Relaxed structures from a DFT study of P on O's site in BeO (P63mc)

They can include metastable forms and reference structures, such as a clean host or a free molecule. Learned potentials proposed many of the starting structures, and made any amorphous part.

A periodic cell (Be112O111P, charge +5), relaxed in r2SCAN:
224
Lattice="-1.3454 11.6517 -4.3705 -9.4179 6.991 4.3705 9.4179 -2.3303 8.741" pbc="T T T"
O -1.342 8.553 -2.72
O -2.686 10.879 -2.724
O 0.006 10.877 -2.718
O -4.039 13.21 -2.721
Be -1.34 10.072 -2.147
Be -2.969 12.272 -2.069
O -2.689 12.43 -0.557
O 0.003 2.992 -0.487
O -1.341 5.432 -0.534
O -2.689 7.772 -0.534
O 0.003 7.761 -0.533
O -4.026 10.101 -0.543
O -1.339 10.095 -0.529
O 1.35 10.095 -0.532
O -5.373 12.443 -0.545
O -6.725 14.764 -0.535
Be -1.472 3.971 0.038
Be -2.706 6.237 0
Be -0.005 6.233 0.012
Be -4.016 8.544 0.003
Be -1.338 8.534 0.011
Be 1.35 8.536 0.012
Be -2.672 10.85 0.025
Be 0.004 10.838 0.039
Be -5.341 10.908 -0.033
Be 2.7 10.864 0.018
Be -6.728 13.222 -0.003
Be -4.048 13.234 0.023
Be -1.341 13.198 -0.007
Be -8.068 15.515 -0.005
Be -9.41 17.737 0.032
P -0.089 1.56 0.296
O -5.395 6.224 1.65
O -2.699 6.222 1.649
O -5.336 10.909 1.624
O -2.682 10.871 1.648
O -4.026 13.216 1.649
O -1.344 13.197 1.621
O -8.069 15.528 1.646
O -4.033 3.887 1.653
O -1.346 3.891 1.651
O 1.345 3.874 1.655
O 0.002 6.212 1.66
O 2.695 6.217 1.652
O -6.799 8.549 1.688
O -4.059 8.549 1.655
O -1.347 8.542 1.654
O 1.35 8.541 1.656
O 4.047 8.547 1.656
O -8.07 10.865 1.652
O 0.006 10.869 1.654
O 2.705 10.869 1.657
O -9.418 13.204 1.651
O -6.725 13.199 1.653
O -5.381 15.535 1.655
Be -6.628 10.258 2.085
Be -2.718 3.125 2.222
Be 2.714 3.126 2.248
Be -4.039 5.438 2.19
Be 4.041 5.449 2.188
Be -1.368 5.51 2.206
Be 1.366 5.511 2.211
Be -5.347 7.737 2.206
Be -2.687 7.777 2.188
Be 0.003 7.785 2.194
Be 2.696 7.782 2.188
Be -4.003 10.098 2.185
Be -1.335 10.093 2.195
Be 1.352 10.093 2.191
Be 4.035 10.09 2.178
Be -2.684 12.424 2.185
Be 0.002 12.418 2.186
Be -8.076 12.48 2.187
Be -5.359 12.472 2.183
Be -9.417 14.761 2.189
Be -6.718 14.759 2.189
Be -4.039 14.764 2.191
Be -8.022 17.03 2.209
Be 1.656 0.589 2.335
Be -0.007 3.44 2.315
Be -7.931 8.872 2.785
O 1.353 0.771 3.828
O 4.044 0.772 3.848
O -2.691 3.115 3.841
O 0.003 3.11 3.822
O 5.38 3.107 3.834
O -4.043 5.443 3.837
O -1.344 5.44 3.841
O 1.347 5.435 3.848
O 4.035 5.437 3.835
O -6.739 5.456 3.828
O -2.693 7.767 3.834
O 0.002 7.763 3.845
O 2.699 7.767 3.843
O 5.394 7.777 3.834
O -6.838 10.004 3.756
O -4.051 10.091 3.832
O -1.349 10.094 3.836
O 1.348 10.094 3.836
O 4.049 10.096 3.837
O -8.079 12.409 3.839
O -5.392 12.415 3.832
O -2.701 12.415 3.83
O -0.003 12.422 3.832
O -6.725 14.754 3.837
O -4.036 14.757 3.84
O 2.693 3.11 3.855
O -5.395 7.766 3.852
O -8.179 7.862 3.99
Be 2.719 1.561 4.406
Be 5.384 1.561 4.379
Be -4.046 3.892 4.38
Be -1.373 3.899 4.395
Be 1.371 3.89 4.399
Be 4.054 3.889 4.378
Be -5.371 6.193 4.386
Be -2.698 6.221 4.375
Be -0.002 6.226 4.373
Be 2.702 6.221 4.367
Be 5.38 6.196 4.36
Be 6.721 8.414 4.399
Be -3.996 8.545 4.378
Be -1.342 8.548 4.366
Be 1.346 8.549 4.362
Be 4.033 8.54 4.366
Be -5.293 10.922 4.391
Be -2.677 10.871 4.371
Be -0.002 10.867 4.366
Be 2.668 10.871 4.365
Be 5.253 10.933 4.403
Be -8.016 10.954 4.425
Be -6.715 13.226 4.377
Be -4.026 13.209 4.372
Be -1.36 13.161 4.366
Be 1.353 13.164 4.367
Be -5.381 15.534 4.374
Be -2.699 15.513 4.352
Be -6.55 8.571 4.519
O 6.77 -0.773 6.037
O 2.695 1.543 6.019
O 5.384 1.552 6.027
O -1.346 3.885 6.019
O 1.347 3.881 6.038
O 4.042 3.881 6.02
O 6.727 3.891 6.021
O -5.38 6.212 6.032
O -2.689 6.212 6.023
O 2.688 6.209 6.046
O 5.381 6.21 6.014
O -4.027 8.543 6.02
O -1.344 8.545 6.02
O 1.349 8.549 6.023
O 4.043 8.547 6.023
O -5.4 10.865 6.003
O -2.701 10.873 6.016
O -0.004 10.875 6.017
O 2.687 10.877 6.016
O -4.037 13.207 6.019
O -1.354 13.197 6.018
O 1.35 13.198 6.019
O -2.667 15.555 6.026
O 0.01 6.211 6.054
O -6.707 8.546 6.07
Be 6.701 0.785 6.548
Be -0.017 3.083 6.53
Be 2.716 3.085 6.537
Be 8.06 3.147 6.547
Be -1.361 5.43 6.532
Be 1.351 5.424 6.48
Be 4.051 5.419 6.535
Be -2.677 7.766 6.549
Be -0.001 7.797 6.512
Be 2.688 7.783 6.52
Be -1.349 10.109 6.542
Be 1.333 10.113 6.54
Be -0.002 12.42 6.547
Be -1.35 14.726 6.537
Be -4.042 14.753 6.544
Be 4.039 0.766 6.558
Be 5.386 3.108 6.554
Be -4.023 5.426 6.564
Be 6.73 5.436 6.555
Be -5.29 7.741 6.604
Be 5.349 7.719 6.56
Be -4.023 10.096 6.564
Be 3.974 10.095 6.561
Be -2.694 12.42 6.552
Be 2.685 12.429 6.557
O 8.143 -1.508 8.242
O 4.043 0.765 8.207
O 6.725 0.782 8.218
O -0.023 3.07 8.174
O 2.717 3.073 8.179
O 5.384 3.111 8.21
O -4.029 5.436 8.214
O -1.343 5.438 8.212
O 4.042 5.441 8.206
O -2.692 7.767 8.204
O -0.002 7.794 8.209
O 2.704 7.789 8.203
O -1.35 10.112 8.199
O 1.349 10.107 8.204
O -2.692 12.433 8.205
O 0.001 12.432 8.204
O -1.337 14.765 8.206
O 1.35 5.427 8.322
Be -0.061 6.266 8.543
Be 1.347 3.668 8.639
Be 2.775 6.271 8.598
Be 5.344 1.573 8.747
Be 4.045 3.873 8.734
Be -2.709 6.222 8.731
Be -1.39 8.587 8.69
Be 1.357 8.583 8.674
Be -2.697 10.882 8.735
Be -0.004 10.884 8.729
Be -1.344 13.167 8.741
Be 1.345 5.29 9.951
O 1.343 3.809 10.305
O 0.106 6.243 10.441
O -1.372 8.566 10.376
Be -0.062 7.858 10.672
Be -1.335 5.428 10.837
Be 2.704 3.083 10.912

A periodic cell (Be112O111P, charge +4, atomic moments summing to 0.6 μB), relaxed in r2SCAN:
224
Lattice="-1.3454 11.6517 -4.3705 -9.4179 6.991 4.3705 9.4179 -2.3303 8.741" pbc="T T T"
O -1.348 8.534 -2.715
O -2.729 10.798 -2.696
O 0.025 10.826 -2.698
O -4.019 13.191 -2.713
Be -1.348 10.045 -2.138
Be -2.962 12.218 -2.052
O 0.084 3.205 -0.72
O -1.344 5.451 -0.547
O -2.696 7.77 -0.529
O 0.004 7.775 -0.534
O -4.039 10.088 -0.529
O -1.343 10.087 -0.519
O 1.355 10.092 -0.525
O -5.374 12.438 -0.545
O -2.692 12.41 -0.544
O -6.72 14.765 -0.539
Be -1.36 3.926 -0.04
Be -2.7 6.223 -0.001
Be -0.001 6.243 -0.004
Be -4.028 8.534 0.013
Be -1.345 8.529 0.016
Be 1.355 8.536 0.014
Be -2.682 10.836 0.035
Be 0.003 10.83 0.044
Be -5.356 10.899 -0.02
Be 2.703 10.865 0.019
Be -6.727 13.221 -0.007
Be -4.049 13.229 0.02
Be -1.344 13.195 -0.012
Be -8.064 15.511 -0.003
Be -9.41 17.732 0.041
P -0.123 1.332 0.579
O -4.026 3.882 1.649
O -1.337 3.898 1.618
O 1.343 3.891 1.629
O -2.701 6.222 1.65
O 0.001 6.219 1.65
O -8.052 10.903 1.604
O -5.354 10.896 1.633
O -9.418 13.209 1.643
O -6.713 13.212 1.643
O -4.028 13.213 1.647
O -1.345 13.199 1.621
O -8.06 15.518 1.648
O -5.396 6.223 1.653
O 2.699 6.223 1.651
O -4.063 8.543 1.663
O -1.352 8.542 1.658
O 1.35 8.544 1.659
O -6.787 8.571 1.686
O 4.049 8.551 1.657
O -2.689 10.867 1.655
O 0.003 10.868 1.659
O 2.706 10.871 1.659
O -5.371 15.538 1.652
Be -6.654 10.188 2.087
Be -2.696 3.125 2.199
Be 2.699 3.126 2.226
Be -4.037 5.439 2.187
Be 4.038 5.445 2.182
Be -1.364 5.495 2.182
Be 1.363 5.503 2.192
Be -5.38 7.751 2.208
Be -2.695 7.773 2.19
Be 0 7.782 2.19
Be 2.697 7.781 2.188
Be -4.019 10.094 2.189
Be -1.341 10.091 2.199
Be 1.354 10.095 2.193
Be 4.041 10.094 2.183
Be -2.687 12.424 2.184
Be 0.001 12.42 2.187
Be -8.06 12.487 2.174
Be -5.366 12.456 2.182
Be -9.414 14.756 2.189
Be -6.707 14.758 2.187
Be -4.032 14.764 2.189
Be -8.014 17.017 2.214
Be 1.652 0.558 2.343
Be -0.006 3.405 2.256
Be -8.274 9.069 3.007
O 1.35 0.758 3.834
O 4.039 0.771 3.847
O -2.685 3.112 3.829
O 0 3.099 3.793
O 2.684 3.106 3.845
O 5.374 3.107 3.831
O -6.739 5.45 3.835
O -4.042 5.442 3.836
O -1.343 5.438 3.829
O 1.343 5.434 3.836
O 4.027 5.432 3.832
O -2.697 7.766 3.837
O 0 7.764 3.84
O 2.695 7.766 3.841
O 5.379 7.76 3.836
O -6.816 10.034 3.78
O -4.056 10.092 3.835
O -1.349 10.094 3.838
O 1.35 10.095 3.836
O 4.053 10.098 3.841
O -5.385 12.421 3.831
O -2.695 12.421 3.829
O -0.002 12.425 3.832
O -8.053 12.468 3.827
O -6.712 14.769 3.837
O -4.028 14.763 3.841
O -5.407 7.765 3.858
O -8.205 7.868 4.061
Be 2.714 1.561 4.401
Be 5.382 1.561 4.375
Be -4.039 3.891 4.374
Be -1.367 3.897 4.379
Be 1.361 3.889 4.383
Be 4.042 3.884 4.373
Be -5.373 6.196 4.385
Be -2.695 6.217 4.37
Be -0.003 6.223 4.367
Be 2.693 6.216 4.365
Be 5.368 6.186 4.364
Be 6.701 8.397 4.41
Be -4.011 8.545 4.375
Be -1.345 8.547 4.366
Be 1.343 8.547 4.363
Be 4.028 8.538 4.37
Be -5.339 10.905 4.375
Be -2.687 10.873 4.368
Be -0.002 10.87 4.365
Be 2.677 10.874 4.365
Be 5.29 10.924 4.395
Be -8.063 10.984 4.372
Be -6.708 13.237 4.372
Be -4.027 13.208 4.368
Be -1.355 13.175 4.368
Be 1.353 13.176 4.368
Be -5.373 15.542 4.375
Be -2.693 15.527 4.361
Be -6.596 8.568 4.494
O 6.769 -0.771 6.043
O 2.691 1.544 6.018
O 5.376 1.552 6.023
O -1.341 3.886 6.012
O 1.341 3.884 6.031
O 4.031 3.874 6.018
O 6.711 3.898 6.015
O -5.374 6.209 6.034
O -2.683 6.214 6.02
O 0.008 6.212 6.045
O 2.678 6.204 6.042
O 5.36 6.189 6.018
O -4.032 8.544 6.019
O -1.346 8.549 6.017
O 4.031 8.539 6.024
O 1.344 8.551 6.018
O -5.403 10.863 6.004
O -2.703 10.879 6.012
O -0.004 10.881 6.012
O 2.691 10.878 6.014
O -4.036 13.209 6.017
O -1.353 13.206 6.02
O 1.35 13.203 6.019
O -2.669 15.564 6.04
O -6.721 8.534 6.071
Be 6.703 0.792 6.543
Be -0.014 3.089 6.535
Be 2.704 3.088 6.543
Be 8.047 3.164 6.54
Be -1.352 5.434 6.538
Be 1.342 5.428 6.501
Be 4.032 5.41 6.545
Be -2.679 7.768 6.545
Be -0.004 7.793 6.521
Be 2.677 7.775 6.527
Be -1.351 10.113 6.536
Be 1.332 10.114 6.539
Be -0.001 12.425 6.548
Be -1.349 14.739 6.549
Be -4.043 14.754 6.548
Be 4.039 0.77 6.56
Be 5.378 3.107 6.554
Be -4.015 5.429 6.563
Be 6.715 5.43 6.561
Be -5.299 7.743 6.597
Be 5.324 7.692 6.574
Be -4.03 10.101 6.556
Be 3.977 10.088 6.561
Be -2.695 12.425 6.552
Be 2.692 12.431 6.553
O 4.047 0.769 8.208
O 6.749 0.777 8.204
O -0.018 3.083 8.182
O 2.703 3.084 8.187
O 5.381 3.108 8.209
O -4.024 5.442 8.215
O -1.338 5.448 8.216
O 4.033 5.436 8.211
O -2.698 7.768 8.196
O -0.007 7.797 8.199
O 2.701 7.786 8.193
O -1.352 10.12 8.186
O 1.349 10.114 8.191
O -2.697 12.432 8.205
O 0.002 12.434 8.204
O -1.343 14.757 8.221
O 8.121 -1.542 8.307
O 1.344 5.434 8.345
Be -0.057 6.279 8.614
Be 2.765 6.272 8.649
Be 5.371 1.568 8.742
Be 1.343 3.725 8.665
Be 4.04 3.873 8.739
Be -2.701 6.225 8.736
Be -1.39 8.59 8.681
Be 1.357 8.584 8.681
Be -2.701 10.882 8.731
Be -0.003 10.883 8.724
Be -1.346 13.162 8.746
Be 1.363 5.346 10.07
O 1.343 3.831 10.337
O -1.407 8.603 10.335
O 0.073 6.266 10.456
Be -0.082 7.986 10.751
Be 2.703 3.09 10.918
Be -1.326 5.446 10.87

A periodic cell (Be52O51P, charge +5), relaxed in HSE06:
104
Lattice="6.7271 6.991 0 -2.6908 9.3213 0 4.0363 2.3303 8.741" pbc="T T T"
Be 5.352 6.093 0.043
Be -0.026 6.197 0.02
Be 2.663 6.21 0.023
Be -1.364 8.417 0.046
Be 1.307 8.509 0.024
Be 3.892 8.578 0.046
Be 2.664 10.869 0.03
Be 1.362 13.206 0.023
Be 4.007 13.182 0.021
Be 1.37 3.943 0.07
Be 5.247 10.934 0.05
Be 0.123 10.878 0.156
P -0.107 1.546 0.316
O 1.324 3.86 1.674
O 4 3.851 1.677
O -0.026 6.19 1.667
O 2.667 6.201 1.669
O 5.351 6.2 1.668
O -1.368 8.535 1.673
O 1.312 8.525 1.667
O 4.005 8.525 1.663
O -0.004 10.864 1.717
O 2.683 10.86 1.693
O 5.365 10.866 1.667
O 3.996 13.201 1.694
Be 2.665 3.096 2.249
Be 3.976 5.404 2.19
Be 1.332 5.47 2.219
Be 0.007 7.708 2.218
Be 2.62 7.748 2.215
Be 1.38 10.051 2.222
Be 4.026 10.076 2.219
Be 2.671 12.401 2.166
Be 5.348 12.458 2.208
Be 4.013 14.752 2.217
Be 5.088 7.607 2.313
Be -1.072 9.91 2.345
Be 6.701 10.407 2.334
O 5.369 7.746 3.836
O 2.668 7.758 3.849
O 4.042 10.05 3.838
O 1.304 10.051 3.841
O 2.674 3.107 3.88
O 1.315 5.422 3.854
O 4.013 5.445 3.851
O -0.025 7.743 3.853
O 8.064 7.763 3.851
O 6.711 10.092 3.851
O 5.358 12.412 3.857
O 4.026 14.763 3.862
O 2.671 12.402 3.98
Be 3.964 3.929 4.266
Be 2.674 10.665 4.313
Be 4.091 13.243 4.285
Be 1.327 3.891 4.419
Be 2.628 6.23 4.361
Be 5.376 6.204 4.369
Be 1.311 8.502 4.403
Be 4.01 8.517 4.412
Be 6.71 8.538 4.386
Be -0.001 10.869 4.411
Be 5.347 10.859 4.417
Be 6.706 13.19 4.404
Be 5.395 15.524 4.391
Be 2.674 12.267 5.618
O 2.631 6.219 6.026
O 5.363 6.185 6.049
O 1.319 8.527 6.048
O 4.023 8.517 6.044
O 6.712 8.533 6.029
O 2.672 10.784 5.962
O 5.356 10.868 6.047
O 5.408 15.564 6.027
O 4.116 3.905 6.081
O 9.423 8.565 6.054
O 8.081 10.868 6.062
O 3.941 13.2 6.084
O 6.676 13.19 6.055
Be 3.944 5.519 6.358
Be 2.683 3.1 6.502
Be 4.115 14.898 6.487
Be 2.659 7.78 6.571
Be 5.363 7.793 6.581
Be 8.066 7.796 6.567
Be 1.325 10.065 6.567
Be 4.027 10.068 6.568
Be 6.706 10.082 6.569
Be 5.381 12.386 6.605
Be 8.019 12.424 6.574
Be 6.729 14.741 6.58
Be 5.485 4.215 7.165
O 6.611 5.346 8.159
O 2.665 7.747 8.23
O 5.356 7.739 8.228
O 8.048 7.749 8.229
O 3.997 10.091 8.219
O 6.702 10.081 8.222
O 8.039 12.418 8.24
O 6.689 14.742 8.241
O 8.051 17.076 8.235
O 4.016 5.303 8.259
O 9.467 10.132 8.258
O 5.342 12.411 8.252
O 2.563 12.518 8.372

A periodic cell (Be52O51P, charge +4, net moment 1 μB), relaxed in HSE06:
104
Lattice="6.7271 6.991 0 -2.6908 9.3213 0 4.0363 2.3303 8.741" pbc="T T T"
Be 1.331 3.966 0.016
Be -0.019 6.205 0.002
Be 2.67 6.218 0.018
Be 1.321 8.519 0.019
Be 3.934 8.576 0.035
Be 2.684 10.864 0.022
Be 1.334 13.182 0.013
Be 4.012 13.165 0.018
Be 5.336 6.066 0.051
Be -1.361 8.414 0.05
Be 0.095 10.875 0.137
P 6.584 8.317 0.582
O 1.329 3.865 1.648
O 5.375 10.87 1.635
O 3.995 3.823 1.676
O 5.321 6.12 1.687
O -0.018 6.182 1.655
O 2.671 6.197 1.668
O -1.344 8.482 1.686
O 1.323 8.521 1.666
O 4.034 8.511 1.665
O -0.014 10.843 1.719
O 2.691 10.85 1.688
O 3.999 13.178 1.689
Be 2.657 3.084 2.235
Be 3.962 5.367 2.201
Be 1.332 5.453 2.201
Be 0.02 7.689 2.218
Be 2.634 7.744 2.207
Be 1.385 10.051 2.221
Be 4.046 10.076 2.202
Be 2.67 12.391 2.174
Be 5.354 12.438 2.191
Be 4.014 14.715 2.22
Be 5.113 7.555 2.313
Be 6.706 10.37 2.273
Be -1.07 9.87 2.354
O 1.313 5.416 3.84
O 5.374 7.74 3.83
O 2.672 7.765 3.837
O 1.314 10.063 3.845
O 4.042 10.063 3.831
O 6.715 10.083 3.818
O 5.362 12.409 3.847
O 2.671 3.102 3.875
O 4.006 5.435 3.854
O -0.015 7.74 3.855
O 8.07 7.749 3.858
O 4.032 14.748 3.856
O 2.669 12.406 3.997
Be 3.961 3.925 4.307
Be 2.627 6.231 4.348
Be 2.679 10.713 4.328
Be 4.09 13.232 4.32
Be 1.327 3.885 4.404
Be 5.381 6.196 4.369
Be 1.318 8.512 4.399
Be 4.014 8.525 4.397
Be 6.715 8.536 4.375
Be 0.002 10.872 4.416
Be 5.356 10.86 4.4
Be 6.707 13.185 4.399
Be 5.391 15.509 4.401
Be 2.688 12.32 5.725
O 5.383 6.221 6.001
O 2.602 6.257 5.986
O 1.312 8.547 6.042
O 4.023 8.532 6.031
O 6.722 8.551 6.016
O 2.673 10.806 5.983
O 5.36 10.874 6.038
O 6.675 13.193 6.049
O 5.393 15.55 6.031
O 4.089 3.923 6.094
O 9.42 8.574 6.064
O 8.083 10.873 6.055
O 3.951 13.218 6.084
Be 3.93 5.634 6.412
Be 2.691 3.118 6.53
Be 4.092 14.833 6.489
Be 2.651 7.802 6.562
Be 5.378 7.803 6.561
Be 8.06 7.785 6.564
Be 1.324 10.079 6.575
Be 4.03 10.081 6.564
Be 6.713 10.096 6.566
Be 5.359 12.405 6.598
Be 8.023 12.432 6.564
Be 6.722 14.744 6.577
Be 5.17 4.388 7.377
O 4.104 5.509 8.04
O 6.626 5.361 8.174
O 8.04 7.735 8.222
O 2.669 7.762 8.214
O 5.379 7.79 8.209
O 4.006 10.104 8.215
O 6.718 10.094 8.22
O 8.066 12.417 8.223
O 6.692 14.737 8.235
O 8.05 17.071 8.242
O 9.445 10.095 8.313
O 5.343 12.415 8.25
O 2.536 12.516 8.445
Be 9.394 13.22 8.715

A periodic cell (Be52O51P, charge +3, net moment 2 μB), relaxed in HSE06:
104
Lattice="6.7271 6.991 0 -2.6908 9.3213 0 4.0363 2.3303 8.741" pbc="T T T"
Be -1.352 8.418 0.061
Be 0.095 10.925 0.063
P 0.271 1.388 1.212
O 1.392 3.901 1.631
O 0.025 6.177 1.635
O 2.715 6.209 1.639
O 5.371 6.157 1.635
O 4.039 8.521 1.625
O 5.406 10.877 1.624
O -1.287 8.455 1.695
O 1.356 8.524 1.651
O 0.096 10.847 1.702
O 2.74 10.862 1.66
O 1.36 13.168 1.671
O 4.036 13.189 1.666
Be 2.719 3.096 2.211
Be 4.016 5.384 2.17
Be 1.389 5.464 2.174
Be 0.07 7.672 2.209
Be 2.674 7.754 2.177
Be 1.458 10.06 2.197
Be 4.077 10.079 2.175
Be 2.711 12.405 2.175
Be 5.384 12.444 2.171
Be 4.041 14.719 2.209
Be 5.113 7.576 2.26
Be 6.759 10.418 2.26
Be -0.919 9.832 2.415
O 1.357 5.423 3.815
O 4.046 5.427 3.834
O 0.022 7.739 3.845
O 5.398 7.748 3.797
O 2.709 7.759 3.819
O 1.366 10.065 3.832
O 4.061 10.075 3.816
O 6.743 10.084 3.796
O 5.403 12.408 3.817
O 4.056 14.746 3.834
O 2.7 3.091 3.856
O 8.126 7.723 3.889
O 2.691 12.416 3.954
Be 3.999 3.905 4.288
Be 2.682 6.222 4.346
Be 2.71 10.779 4.333
Be 4.114 13.22 4.333
Be 1.349 3.889 4.362
Be 5.414 6.197 4.362
Be 1.361 8.512 4.385
Be 4.04 8.536 4.377
Be 6.748 8.528 4.355
Be 0.045 10.853 4.401
Be 5.378 10.863 4.376
Be 6.746 13.182 4.379
Be 5.405 15.479 4.423
Be 2.73 12.393 5.911
O 2.673 6.231 5.982
O 5.41 6.229 5.988
O 1.344 8.537 6.025
O 4.043 8.541 6.013
O 6.737 8.542 5.991
O 2.691 10.844 5.999
O 5.372 10.869 6.011
O 8.043 10.872 5.984
O 4.052 13.201 6.001
O 6.723 13.19 6.021
O 5.383 15.504 6.039
O 6.729 17.826 6.013
O 4.038 3.876 6.12
Be 4.04 5.603 6.451
Be 8.057 7.73 6.548
Be 2.684 7.783 6.548
Be 5.398 7.79 6.538
Be 9.273 10.005 6.462
Be 6.702 10.09 6.542
Be 8.06 12.431 6.538
Be 1.348 10.071 6.56
Be 4.044 10.089 6.553
Be 5.389 12.412 6.557
Be 4.044 14.747 6.558
Be 6.734 14.738 6.566
Be 3.948 3.931 7.744
O 4.025 5.483 8.097
O 9.367 10.079 8.103
O 6.721 5.416 8.215
O 8.067 7.748 8.197
O 2.688 7.77 8.199
O 5.388 7.77 8.184
O 4.017 10.115 8.205
O 6.714 10.094 8.189
O 5.355 12.423 8.214
O 8.073 12.419 8.191
O 6.728 14.744 8.218
O 8.076 17.087 8.217
O 2.467 12.549 8.61
Be 5.398 6.237 8.701
Be 4.042 8.53 8.72
Be 6.729 8.543 8.721
Be 9.399 8.509 8.705
Be 5.379 10.863 8.736
Be 8.046 10.874 8.703
Be 6.741 13.197 8.733
Be 9.403 13.215 8.702
Be 5.394 15.527 8.736
Be 8.067 15.511 8.738

A periodic cell (Be52O51P, charge +2, net moment 1 μB), relaxed in HSE06:
104
Lattice="6.7271 6.991 0 -2.6908 9.3213 0 4.0363 2.3303 8.741" pbc="T T T"
Be 0.002 6.191 0.022
Be 2.688 6.2 0.008
Be 2.689 10.874 0.016
Be 1.352 13.194 0.015
Be 4.03 13.204 0.007
Be 1.418 3.888 0.102
Be 5.302 10.901 0.107
P 6.759 8.827 1.367
O -1.311 8.502 1.633
O 3.971 8.565 1.644
O 0.076 10.88 1.644
O 4.029 3.889 1.684
O 1.381 3.963 1.733
O 0.007 6.221 1.672
O 2.702 6.233 1.676
O 5.342 6.221 1.665
O 1.334 8.549 1.652
O 2.701 10.892 1.665
O 5.297 11.03 1.72
O 4.006 13.26 1.657
Be 2.703 3.108 2.224
Be 4.013 5.417 2.193
Be 1.363 5.506 2.223
Be 0.018 7.75 2.195
Be 2.64 7.788 2.19
Be -1.121 9.971 2.178
Be 1.393 10.097 2.189
Be 4.02 10.136 2.225
Be 2.696 12.44 2.188
Be 5.337 12.54 2.221
Be 4.033 14.79 2.18
Be 5.109 7.675 2.257
Be 6.644 10.482 2.41
O 0 7.782 3.848
O 2.688 7.783 3.841
O 5.368 7.783 3.822
O 8.063 7.781 3.789
O 1.343 10.097 3.834
O 4.042 14.781 3.826
O 2.689 3.11 3.876
O 4.036 5.429 3.935
O 1.341 5.466 3.863
O 4.037 10.104 3.857
O 6.71 10.177 3.945
O 2.693 12.432 3.858
O 5.378 12.464 3.863
Be 4.042 3.835 4.308
Be 5.439 6.241 4.348
Be 1.345 3.925 4.416
Be 2.642 6.26 4.357
Be 1.338 8.552 4.386
Be 4.02 8.566 4.399
Be 6.726 8.578 4.367
Be -0.003 10.858 4.361
Be 2.686 10.854 4.363
Be 5.343 10.918 4.439
Be 4.05 13.232 4.367
Be 6.718 13.231 4.402
Be 5.386 15.54 4.376
Be 4.04 5.462 6.027
O 2.688 6.215 6.026
O 5.397 6.212 6.012
O 1.35 8.533 6.035
O 4.04 8.524 6.035
O 6.718 8.534 6.019
O 9.4 8.509 5.997
O 2.694 10.833 5.993
O 8.053 10.886 6.039
O 4.069 13.218 6.002
O 6.74 13.208 6.045
O 5.377 15.53 6.026
O 5.359 10.881 6.058
O 4.039 3.876 6.16
Be 9.292 10.015 6.496
Be 2.84 12.337 6.473
Be 8.054 7.743 6.562
Be 2.693 7.769 6.58
Be 5.379 7.763 6.575
Be 1.341 10.075 6.551
Be 4.039 10.068 6.572
Be 6.697 10.088 6.562
Be 5.409 12.431 6.573
Be 8.068 12.432 6.584
Be 4.052 14.751 6.569
Be 6.73 14.758 6.572
Be 4.065 3.743 7.87
O 9.377 10.035 8.129
O 2.776 12.348 8.081
O 6.717 5.421 8.228
O 2.703 7.727 8.227
O 5.369 7.71 8.229
O 8.06 7.745 8.218
O 4.043 10.056 8.209
O 6.716 10.075 8.208
O 5.403 12.418 8.213
O 8.09 12.418 8.233
O 6.726 14.753 8.225
O 8.07 17.079 8.203
O 4.046 5.151 8.666
Be 9.408 8.514 8.732
Be 2.706 10.832 8.719
Be 5.376 10.858 8.739
Be 8.045 10.862 8.724
Be 4.069 13.184 8.722

A periodic cell (Be52O51P, charge +1), relaxed in HSE06:
104
Lattice="6.7271 6.991 0 -2.6908 9.3213 0 4.0363 2.3303 8.741" pbc="T T T"
Be 0.003 6.186 0.02
Be 2.68 6.193 0.001
Be 2.699 10.868 0.016
Be 1.344 13.187 0.013
Be 4.035 13.195 0.008
Be 1.392 3.866 0.112
Be 5.339 10.866 0.114
P 6.731 8.76 1.457
O 5.32 6.191 1.644
O -1.309 8.518 1.635
O 1.321 8.547 1.649
O 3.902 8.566 1.634
O 0.134 10.882 1.641
O 4.036 3.883 1.671
O 1.416 4.011 1.729
O 0.007 6.228 1.669
O 2.699 6.244 1.661
O 2.724 10.894 1.661
O 5.327 11.019 1.725
O 4.017 13.258 1.655
Be 2.703 3.111 2.211
Be 4.011 5.417 2.185
Be 1.374 5.519 2.217
Be 5.138 7.721 2.154
Be 0.007 7.76 2.193
Be 2.632 7.785 2.187
Be -1.11 10.04 2.157
Be 1.415 10.096 2.183
Be 4.043 10.121 2.212
Be 2.701 12.442 2.183
Be 5.348 12.528 2.218
Be 4.025 14.804 2.168
Be 6.726 10.451 2.389
O 0 7.781 3.849
O 2.685 7.776 3.845
O 5.364 7.777 3.803
O 8.079 7.774 3.8
O 1.356 10.091 3.832
O 4.035 14.783 3.821
O 2.695 3.109 3.868
O 4.031 5.43 3.888
O 1.347 5.473 3.865
O 4.044 10.101 3.852
O 6.723 10.188 3.948
O 2.695 12.433 3.852
O 5.379 12.468 3.863
Be 4.042 3.85 4.327
Be 5.411 6.24 4.329
Be 6.725 8.574 4.34
Be 1.353 3.926 4.41
Be 2.666 6.246 4.358
Be 1.343 8.547 4.383
Be 4.031 8.555 4.379
Be 0.005 10.857 4.353
Be 2.695 10.856 4.358
Be 5.354 10.915 4.422
Be 4.046 13.234 4.362
Be 6.724 13.23 4.399
Be 5.382 15.543 4.366
O 2.699 6.204 6.037
O 5.387 6.202 6.014
O 1.352 8.526 6.035
O 4.039 8.523 6.028
O 6.716 8.529 6.006
O 9.405 8.501 5.987
O 2.693 10.835 5.991
O 5.359 10.879 6.049
O 8.057 10.885 6.03
O 4.062 13.213 6.001
O 6.741 13.204 6.044
O 5.375 15.523 6.022
O 4.04 3.863 6.115
Be 4.043 5.441 6.17
Be 8.052 7.741 6.549
Be 9.315 10.02 6.481
Be 1.343 10.074 6.547
Be 6.701 10.085 6.55
Be 2.802 12.354 6.474
Be 2.697 7.763 6.581
Be 5.379 7.759 6.568
Be 4.036 10.07 6.564
Be 5.402 12.426 6.568
Be 8.071 12.425 6.587
Be 4.046 14.746 6.567
Be 6.728 14.754 6.57
Be 4.04 3.697 8.06
O 9.34 10.007 8.087
O 2.777 12.34 8.083
O 6.713 5.414 8.223
O 2.705 7.718 8.227
O 5.363 7.705 8.219
O 8.05 7.732 8.202
O 4.04 10.053 8.204
O 6.705 10.068 8.193
O 5.406 12.414 8.207
O 8.093 12.412 8.231
O 6.726 14.749 8.22
O 8.07 17.073 8.199
O 4.037 5.18 8.652
Be 9.394 8.502 8.729
Be 2.706 10.831 8.728
Be 5.375 10.854 8.737
Be 8.037 10.852 8.726
Be 4.071 13.182 8.732
